Crystal record: Ta4VW5 (P4/mmm)

Ta4VW5 was modelled from Ta4NbW5 (P4/mmm) by replacing Nb by V.

How was it computed?
The DFT code relaxed the cell in r2SCAN, with the DFT code's soft PAW datasets, plane waves to 500 eV, Gaussian smearing of 0.1 eV. A copy was also relaxed with the hybrid HSE06, PBEsol and the machine-learned potential PET-OMat-S.

Computing times, on virtual CPUs of a shared AMD EPYC server
Method | k-points | One run
r2SCAN | 10×10×2 | 62 s on 1 CPU
PBEsol | 10×10×2 | 39 s on 1 CPU
r2SCAN+rVV10 | 10×10×2 | 45 s on 1 CPU
HSE06 | 10×10×2 | 67 s on 6 CPUs
PET-OMat-S | n/a | under 1 s on 1 CPU
PBEsol+DMFT (w2dynamics) | 12×12×2 | not given
One run is the wall time to compute the 10-atom cell from scratch, at fixed geometry with those k-points, plus any analysis of its bands, orbitals and charges, which differs between methods. DMFT's k-points and times are for primitive cells, which can have fewer atoms, and one run covers its bands and all the iterations of its loop.

HSE06 tends to make a metal's bands too wide and its moments too large, so a GGA is often nearer to measurement. The density of states is a broadened average over interpolated bands, and can be 20% or more from the value at the Fermi level itself.

What does the calculation predict?
Formation energy (eV/atom): r2SCAN gives −0.079, HSE06 gives −0.077, PBEsol gives −0.083, PET-OMat-S gives −0.070
Volume per atom (Å³): r2SCAN gives 16.33, HSE06 gives 16.28, PBEsol gives 16.06, PET-OMat-S gives 16.62
Bulk modulus (GPa): PBEsol gives 263, PET-OMat-S gives 238
Density of states at E_F (states/eV per atom): r2SCAN gives 0.72, HSE06 gives 0.64, PBEsol gives 0.71
Shear modulus (GPa): PBEsol gives 75, PET-OMat-S gives 63
Debye temperature from elasticity (K): PBEsol gives 275, PET-OMat-S gives 254

It has no band gap in r2SCAN, and the states at the Fermi level are mainly W d and Ta d. It has none in HSE06 either. Dynamical mean-field theory (PBEsol+DMFT in w2dynamics; U = 4.9 eV and J = 0.64 eV on V d) describes the paramagnet at 600 K. Such results depend on U and J. The paramagnet is a Fermi liquid. It has a mass enhancement of 1.0 and no large unscreened d moment.

What is known of its stability?
At 0 K, PBEsol finds no imaginary vibration at the zone centre.

Where are the atoms?
The crystal is tetragonal (P4/mmm). Its primitive cell in extended XYZ format, in Å:
10
Lattice="3.1991 0 0 0 3.1991 0 0 0 15.9564" pbc="T T T"
V 0 0 0
Ta 0 0 3.117
Ta 0 0 12.84
Ta 0 0 6.356
Ta 0 0 9.601
W 1.6 1.6 7.978
W 1.6 1.6 1.485
W 1.6 1.6 14.472
W 1.6 1.6 4.729
W 1.6 1.6 11.228